Relaxed structures: GaAl2N3

One point defect at a time was put into GaAl2N3: N vacancy (site 1 of 6); N vacancy (site 3 of 6); Al vacancy (site 4 of 4). The perfect cell has 36 atoms. Its lattice was held, and the atoms relaxed.

A neutral N vacancy (site 1 of 6) in GaAl2N3 (Cm), 36-atom cell, spin-polarized, relaxed in r2SCAN (VASP):
35
Lattice="1.8739 0 -7.1799 -5.7367 -4.6976 0.0186 -5.7367 4.6976 0.0186" pbc="T T T"
Ga -6.543 0.027 -6.761
Ga -0.807 1.539 -6.78
Ga -0.813 -1.566 -6.662
Ga -3.492 -2.967 -6.378
Ga -3.492 -0.165 -6.378
Ga -3.43 3.132 -6.365
N -8.235 0.087 -5.808
N -2.499 1.479 -5.827
N -5.179 -3.14 -5.379
N -5.179 0.008 -5.379
N -5.071 3.132 -5.355
Al -5.257 -1.566 -4.356
Al 0.524 0.002 -4.355
Al -5.213 1.564 -4.336
Al -7.883 0.015 -3.955
Al -2.146 1.55 -3.974
Al -2.079 -1.566 -3.946
N -6.945 -1.566 -3.472
N -1.172 -0.001 -3.465
N -6.908 1.567 -3.446
N -3.803 -1.566 -3.122
N -3.818 1.558 -3.057
N -9.555 0.008 -3.038
Al -3.922 -3.121 -2.007
Al -3.922 -0.011 -2.007
Al -3.923 3.132 -2.002
Al -6.603 -1.566 -1.607
Al -0.838 -0.009 -1.593
Al -6.575 1.575 -1.575
N -5.626 -3.123 -1.152
N -5.626 -0.009 -1.152
N -5.609 3.132 -1.115
N -8.275 -1.566 -0.705
N -2.53 -0.031 -0.729
N -8.266 1.597 -0.71

A neutral N vacancy (site 1 of 6) in GaAl2N3 (Cm), 36-atom cell, spin-polarized, relaxed in PBEsol (VASP):
35
Lattice="1.8732 0 -7.1791 -5.7404 -4.7044 0.017 -5.7404 4.7044 0.017" pbc="T T T"
Ga -6.528 0.002 -6.764
Ga -0.788 1.566 -6.781
Ga -0.866 -1.568 -6.735
Ga -3.474 3.136 -6.373
Ga -3.395 -3.07 -6.325
Ga -3.395 -0.066 -6.325
N -8.217 -0.007 -5.803
N -2.476 1.575 -5.82
N -5.142 -3.133 -5.405
N -5.142 -0.003 -5.405
N -5.167 3.136 -5.398
Al -5.251 -1.568 -4.359
Al 0.499 0.005 -4.374
Al -5.241 1.563 -4.357
Al -2.141 -1.568 -3.974
Al -2.152 1.572 -3.965
Al -7.892 -0.004 -3.948
N -1.192 -0.002 -3.48
N -6.933 1.57 -3.463
N -6.929 -1.568 -3.449
N -3.83 -1.568 -3.096
N -9.584 -0.001 -3.054
N -3.843 1.569 -3.071
Al -3.936 -3.138 -2.006
Al -3.936 0.001 -2.006
Al -3.937 3.136 -2.002
Al -6.585 -1.568 -1.583
Al -0.841 -0.002 -1.598
Al -6.582 1.57 -1.581
N -5.619 -3.129 -1.1
N -5.619 -0.007 -1.1
N -5.628 3.136 -1.118
N -8.274 -1.568 -0.718
N -2.537 -0.008 -0.735
N -8.277 1.576 -0.718

A neutral N vacancy (site 3 of 6) in GaAl2N3 (Cm), 36-atom cell, spin-polarized, relaxed in r2SCAN (VASP):
35
Lattice="1.8739 0 -7.1799 -5.7367 -4.6976 0.0186 -5.7367 4.6976 0.0186" pbc="T T T"
Ga -6.524 0.001 -6.76
Ga -0.788 1.565 -6.779
Ga -0.765 -1.566 -6.745
Ga -3.453 -3.143 -6.352
Ga -3.453 0.011 -6.352
Ga -3.527 3.132 -6.417
N -2.473 -1.566 -5.813
N -8.202 -0.007 -5.793
N -2.465 1.573 -5.811
N -5.148 -3.131 -5.387
N -5.148 0 -5.387
N -5.178 3.132 -5.311
Al -5.237 -1.566 -4.343
Al 0.484 0.007 -4.339
Al -5.253 1.559 -4.321
Al -2.136 -1.566 -3.962
Al -2.143 1.574 -3.967
Al -7.88 -0.008 -3.948
N -1.204 0.015 -3.468
N -6.923 -1.566 -3.448
N -6.941 1.55 -3.45
N -3.831 -1.566 -3.068
N -3.826 1.542 -3.068
N -9.563 0.024 -3.05
Al -3.943 3.132 -2.068
Al -3.912 -3.119 -1.997
Al -3.912 -0.013 -1.997
Al -6.585 -1.566 -1.597
Al -0.816 -0.029 -1.622
Al -6.553 1.595 -1.603
N -5.612 -3.145 -1.116
N -5.612 0.014 -1.116
N -8.298 -1.566 -0.743
N -2.498 -0.019 -0.738
N -8.235 1.584 -0.719

A neutral N vacancy (site 3 of 6) in GaAl2N3 (Cm), 36-atom cell, spin-polarized, relaxed in PBEsol (VASP):
35
Lattice="1.8732 0 -7.1791 -5.7404 -4.7044 0.017 -5.7404 4.7044 0.017" pbc="T T T"
Ga -6.528 0.004 -6.757
Ga -0.787 1.564 -6.774
Ga -0.774 -1.568 -6.748
Ga -3.458 -3.147 -6.354
Ga -3.458 0.011 -6.354
Ga -3.495 3.136 -6.431
N -2.479 -1.568 -5.822
N -8.209 -0.002 -5.797
N -2.469 1.57 -5.814
N -5.149 -3.137 -5.394
N -5.149 0 -5.394
N -5.162 3.136 -5.349
Al -5.242 -1.568 -4.346
Al 0.487 0.001 -4.349
Al -5.254 1.567 -4.332
Al -2.142 -1.568 -3.963
Al -2.15 1.58 -3.964
Al -7.891 -0.012 -3.947
N -1.208 0.016 -3.482
N -6.949 1.552 -3.465
N -6.929 -1.568 -3.448
N -3.837 -1.568 -3.066
N -3.84 1.554 -3.057
N -9.58 0.015 -3.04
Al -3.918 -3.125 -1.992
Al -3.918 -0.012 -1.992
Al -3.958 3.136 -2.035
Al -6.588 -1.568 -1.593
Al -0.821 -0.038 -1.631
Al -6.561 1.606 -1.614
N -5.62 -3.155 -1.112
N -5.62 0.018 -1.112
N -8.299 -1.568 -0.727
N -2.5 -0.018 -0.73
N -8.24 1.586 -0.713

A neutral Al vacancy (site 4 of 4) in GaAl2N3 (Cm), 36-atom cell, spin-polarized, relaxed in r2SCAN (VASP):
35
Lattice="1.8739 0 -7.1799 -5.7367 -4.6976 0.0186 -5.7367 4.6976 0.0186" pbc="T T T"
Ga -0.755 -1.566 -6.775
Ga -6.512 -0.003 -6.765
Ga -0.775 1.569 -6.783
Ga -3.448 3.132 -6.365
Ga -3.465 -3.163 -6.349
Ga -3.465 0.031 -6.349
N -2.5 -1.566 -6.016
N -8.198 -0.009 -5.798
N -2.461 1.575 -5.816
N -5.14 -3.135 -5.396
N -5.14 0.004 -5.396
N -5.139 3.132 -5.388
Al -5.263 -1.566 -4.368
Al 0.503 -0.006 -4.367
Al -5.233 1.571 -4.348
Al -2.17 1.576 -3.968
Al -7.907 -0.01 -3.949
N -6.94 -1.566 -3.464
N -1.09 0.17 -3.418
N -6.827 1.396 -3.399
N -9.57 -0.008 -3.051
N -3.833 1.574 -3.07
N -4.046 -1.566 -2.954
Al -3.924 -3.158 -1.99
Al -3.924 0.026 -1.99
Al -3.928 3.132 -2.002
Al -6.56 -1.566 -1.607
Al -0.848 -0.016 -1.593
Al -6.584 1.581 -1.574
N -5.624 -3.145 -1.104
N -5.624 0.013 -1.104
N -5.617 3.132 -1.111
N -8.254 -1.566 -0.729
N -2.521 0.002 -0.735
N -8.258 1.564 -0.717

A neutral Al vacancy (site 4 of 4) in GaAl2N3 (Cm), 36-atom cell, spin-polarized, relaxed in PBEsol (VASP):
35
Lattice="1.8732 0 -7.1791 -5.7404 -4.7044 0.017 -5.7404 4.7044 0.017" pbc="T T T"
Ga -0.769 -1.568 -6.769
Ga -6.519 -0.004 -6.769
Ga -0.778 1.572 -6.786
Ga -3.453 3.136 -6.366
Ga -3.464 -3.162 -6.346
Ga -3.464 0.026 -6.346
N -2.508 -1.568 -6.014
N -8.207 -0.009 -5.81
N -2.467 1.578 -5.827
N -5.145 -3.14 -5.407
N -5.145 0.004 -5.407
N -5.145 3.136 -5.399
Al -5.262 -1.568 -4.373
Al 0.499 -0.005 -4.368
Al -5.242 1.573 -4.351
Al -7.912 -0.005 -3.956
Al -2.171 1.573 -3.973
N -6.946 -1.568 -3.468
N -1.094 0.17 -3.417
N -6.834 1.399 -3.4
N -9.577 -0.009 -3.054
N -3.836 1.577 -3.071
N -4.058 -1.568 -2.949
Al -3.923 -3.162 -1.991
Al -3.923 0.025 -1.991
Al -3.928 3.136 -2.001
Al -6.557 -1.568 -1.609
Al -0.848 -0.019 -1.592
Al -6.588 1.587 -1.575
N -5.626 -3.151 -1.099
N -5.626 0.014 -1.099
N -5.617 3.136 -1.105
N -8.255 -1.568 -0.725
N -2.524 0.001 -0.725
N -8.264 1.567 -0.708
